Relaxed structures: Ti7Nb3

The outermost plane of Ti on both faces of a (100) film of Ti7Nb3 was replaced by Mn, Zr or Ta. The film has 20 atoms in its cell. They relaxed, at the in-plane lattice that an earlier step gave it.

A (100) film of Ti7Nb3, about 13 Å thick (on the ordered crystal's own axes), relaxed in PBEsol:
20
Lattice="4.5935 0 0 0 5.6252 0 0 0 24.7571" pbc="T T F"
Ti 2.297 0.257 6.695
Nb 2.297 2.99 6.802
Ti 0 1.364 7.782
Ti 0 4.096 7.877
Nb 2.297 4.931 9.05
Ti 2.297 2.097 9.142
Ti 0 0.208 10.419
Ti 0 2.983 10.529
Ti 2.297 4.183 11.633
Nb 2.297 1.344 11.683
Ti 0 1.946 13.124
Nb 0 4.784 13.074
Ti 2.297 3.146 14.228
Ti 2.297 0.295 14.338
Ti 0 4.032 15.615
Nb 0 1.198 15.707
Ti 2.297 2.032 16.88
Ti 2.297 4.765 16.976
Nb 0 3.138 17.955
Ti 0 0.246 18.062

A (100) film of Ti7Nb3, about 13 Å thick (on the ordered crystal's own axes), relaxed in r2SCAN:
20
Lattice="4.5935 0 0 0 5.6252 0 0 0 24.7571" pbc="T T F"
Ti 2.297 0.346 6.594
Nb 2.297 3.022 6.552
Ti 0 1.485 7.61
Ti 0 4.171 7.743
Nb 2.297 5.012 8.957
Ti 2.297 2.167 9.06
Ti 0 0.346 10.328
Ti 0 3.121 10.496
Ti 2.297 4.473 11.592
Nb 2.297 1.645 11.745
Nb 0 4.483 13.012
Ti 0 1.655 13.165
Ti 2.297 3.007 14.261
Ti 2.297 0.157 14.429
Ti 0 3.961 15.697
Nb 0 1.116 15.8
Ti 2.297 1.958 17.014
Ti 2.297 4.643 17.147
Ti 0 0.157 18.164
Nb 0 3.107 18.205

A (100) film of Ti7Nb3, about 13 Å thick (on the ordered crystal's own axes), with Mn for the outermost Ti, spin-polarized, relaxed in PBEsol:
20
Lattice="4.5935 0 0 0 5.6252 0 0 0 24.2826" pbc="T T F"
Nb 2.297 2.908 6.393
Mn 2.297 0.684 6.676
Ti 0 1.37 7.499
Ti 0 4.116 7.646
Nb 2.297 5.193 8.695
Ti 2.297 2.352 8.882
Ti 0 0.332 10.191
Ti 0 3.097 10.3
Ti 2.297 4.379 11.383
Nb 2.297 1.536 11.515
Nb 0 4.593 12.768
Ti 0 1.749 12.899
Ti 2.297 3.031 13.983
Ti 2.297 0.171 14.092
Ti 0 3.776 15.4
Nb 0 0.935 15.588
Ti 2.297 2.013 16.637
Ti 2.297 4.758 16.784
Mn 0 5.444 17.607
Nb 0 3.22 17.889

A (100) film of Ti7Nb3, about 13 Å thick (on the ordered crystal's own axes), with Zr for the outermost Ti, relaxed in PBEsol:
20
Lattice="4.5935 0 0 0 5.6252 0 0 0 24.2826" pbc="T T F"
Zr 2.297 0.141 6.195
Nb 2.297 2.953 6.588
Ti 0 1.316 7.546
Ti 0 4.099 7.63
Nb 2.297 4.889 8.842
Ti 2.297 2.078 8.892
Ti 0 0.182 10.18
Ti 0 2.983 10.264
Nb 2.297 1.315 11.415
Ti 2.297 4.151 11.439
Ti 0 1.977 12.843
Nb 0 4.813 12.868
Ti 2.297 3.146 14.019
Ti 2.297 0.321 14.102
Nb 0 1.24 15.441
Ti 0 4.05 15.391
Ti 2.297 2.029 16.653
Ti 2.297 4.813 16.737
Nb 0 3.176 17.694
Zr 0 0.362 18.087

A (100) film of Ti7Nb3, about 13 Å thick (on the ordered crystal's own axes), with Zr for the outermost Ti, relaxed in r2SCAN:
20
Lattice="4.5935 0 0 0 5.6252 0 0 0 24.2826" pbc="T T F"
Zr 2.297 0.307 5.978
Nb 2.297 3.107 6.405
Ti 0 1.459 7.444
Ti 0 4.237 7.531
Nb 2.297 5.089 8.67
Ti 2.297 2.287 8.8
Ti 0 0.337 10.123
Ti 0 3.106 10.248
Ti 2.297 4.445 11.36
Nb 2.297 1.613 11.489
Nb 0 4.516 12.793
Ti 0 1.683 12.923
Ti 2.297 3.022 14.034
Ti 2.297 0.166 14.159
Ti 0 3.842 15.482
Nb 0 1.04 15.613
Ti 2.297 1.891 16.751
Ti 2.297 4.669 16.839
Nb 0 3.021 17.878
Zr 0 0.196 18.304

A (100) film of Ti7Nb3, about 13 Å thick (on the ordered crystal's own axes), with Ta for the outermost Ti, relaxed in PBEsol:
20
Lattice="4.5935 0 0 0 5.6252 0 0 0 24.2826" pbc="T T F"
Nb 2.297 2.892 6.382
Ta 2.297 0.132 6.575
Ti 0 1.343 7.472
Ti 0 4.055 7.519
Ti 2.297 2.062 8.879
Nb 2.297 4.874 8.933
Ti 0 0.271 10.248
Ti 0 3.057 10.23
Ti 2.297 4.196 11.416
Nb 2.297 1.366 11.492
Nb 0 4.763 12.79
Ti 0 1.932 12.867
Ti 2.297 0.232 14.035
Ti 2.297 3.071 14.053
Nb 0 1.254 15.35
Ti 0 4.067 15.404
Ti 2.297 2.074 16.764
Ti 2.297 4.785 16.81
Ta 0 0.371 17.707
Nb 0 3.236 17.9

A (100) film of Ti7Nb3, about 13 Å thick (on the ordered crystal's own axes), with Ta for the outermost Ti, relaxed in r2SCAN:
20
Lattice="4.5935 0 0 0 5.6252 0 0 0 24.2826" pbc="T T F"
Nb 2.297 2.743 6.115
Ta 2.297 5.595 6.438
Ti 0 1.265 7.244
Ti 0 3.952 7.392
Ti 2.297 1.947 8.71
Nb 2.297 4.794 8.886
Ti 0 0.292 10.114
Ti 0 3.099 10.159
Nb 2.297 1.647 11.428
Ti 2.297 4.465 11.475
Ti 0 1.663 12.808
Nb 0 4.481 12.855
Ti 2.297 3.029 14.123
Ti 2.297 0.211 14.169
Nb 0 1.334 15.397
Ti 0 4.181 15.572
Ti 2.297 2.177 16.891
Ti 2.297 4.863 17.039
Ta 0 0.533 17.845
Nb 0 3.385 18.167
